Relaxed structures: Ni2CuIn2

Biaxial strain was applied to Ni2CuIn2 in the (0001) plane. Positive strain is tensile. Indices refer to the conventional cell of the ordered crystal (P-3m1). The atoms and the rest of the lattice relaxed, so that the only stress is the imposed one.

Ni2CuIn2 (P-3m1), -3% biaxial strain in the (0001) plane, relaxed in r2SCAN (VASP):
{"group": "P-3m1", "cell": {"a": 4.025, "c": 5.469}, "sites": [["Cu", "1a", 0, 0, 0], ["In", "2d", "1/3", "2/3", 0.6613], ["Ni", "2d", "1/3", "2/3", 0.1347]]}

Ni2CuIn2 (P-3m1), -3% biaxial strain in the (0001) plane, relaxed in PBEsol (GPAW):
{"group": "P-3m1", "cell": {"a": 4.001, "c": 5.425}, "sites": [["Cu", "1a", 0, 0, 0], ["In", "2d", "1/3", "2/3", 0.6598], ["Ni", "2d", "1/3", "2/3", 0.1351]]}

Ni2CuIn2 (P-3m1), -1.5% biaxial strain in the (0001) plane, relaxed in r2SCAN (VASP):
{"group": "P-3m1", "cell": {"a": 4.087, "c": 5.37}, "sites": [["Cu", "1a", 0, 0, 0], ["In", "2d", "1/3", "2/3", 0.6611], ["Ni", "2d", "1/3", "2/3", 0.1378]]}

Ni2CuIn2 (P-3m1), -1.5% biaxial strain in the (0001) plane, relaxed in PBEsol (GPAW):
{"group": "P-3m1", "cell": {"a": 4.063, "c": 5.33}, "sites": [["Cu", "1a", 0, 0, 0], ["In", "2d", "1/3", "2/3", 0.6597], ["Ni", "2d", "1/3", "2/3", 0.138]]}

Ni2CuIn2 (P-3m1), +1.5% biaxial strain in the (0001) plane, relaxed in r2SCAN (VASP):
{"group": "P-3m1", "cell": {"a": 4.212, "c": 5.247}, "sites": [["Cu", "1a", 0, 0, 0], ["In", "2d", "1/3", "2/3", 0.6622], ["Ni", "2d", "1/3", "2/3", 0.143]]}

Ni2CuIn2 (P-3m1), +1.5% biaxial strain in the (0001) plane, relaxed in PBEsol (GPAW):
{"group": "P-3m1", "cell": {"a": 4.187, "c": 5.207}, "sites": [["Cu", "1a", 0, 0, 0], ["In", "2d", "1/3", "2/3", 0.6609], ["Ni", "2d", "1/3", "2/3", 0.1429]]}

Ni2CuIn2 (P-3m1), +3% biaxial strain in the (0001) plane, relaxed in r2SCAN (VASP):
{"group": "P-3m1", "cell": {"a": 4.274, "c": 5.198}, "sites": [["Cu", "1a", 0, 0, 0], ["In", "2d", "1/3", "2/3", 0.6631], ["Ni", "2d", "1/3", "2/3", 0.1457]]}

Ni2CuIn2 (P-3m1), +3% biaxial strain in the (0001) plane, relaxed in PBEsol (GPAW):
{"group": "P-3m1", "cell": {"a": 4.248, "c": 5.161}, "sites": [["Cu", "1a", 0, 0, 0], ["In", "2d", "1/3", "2/3", 0.6619], ["Ni", "2d", "1/3", "2/3", 0.1455]]}

Ni2CuIn2 (P-3m1), +3% biaxial strain in the (0001) plane, other dimensions held, relaxed in r2SCAN (VASP):
{"group": "P-3m1", "cell": {"a": 4.274, "c": 5.302}, "sites": [["Cu", "1a", 0, 0, 0], ["In", "2d", "1/3", "2/3", 0.6639], ["Ni", "2d", "1/3", "2/3", 0.1433]]}

Ni2CuIn2 (P-3m1), +3% biaxial strain in the (0001) plane, other dimensions held, relaxed in PBEsol (GPAW):
{"group": "P-3m1", "cell": {"a": 4.248, "c": 5.262}, "sites": [["Cu", "1a", 0, 0, 0], ["In", "2d", "1/3", "2/3", 0.6628], ["Ni", "2d", "1/3", "2/3", 0.1432]]}
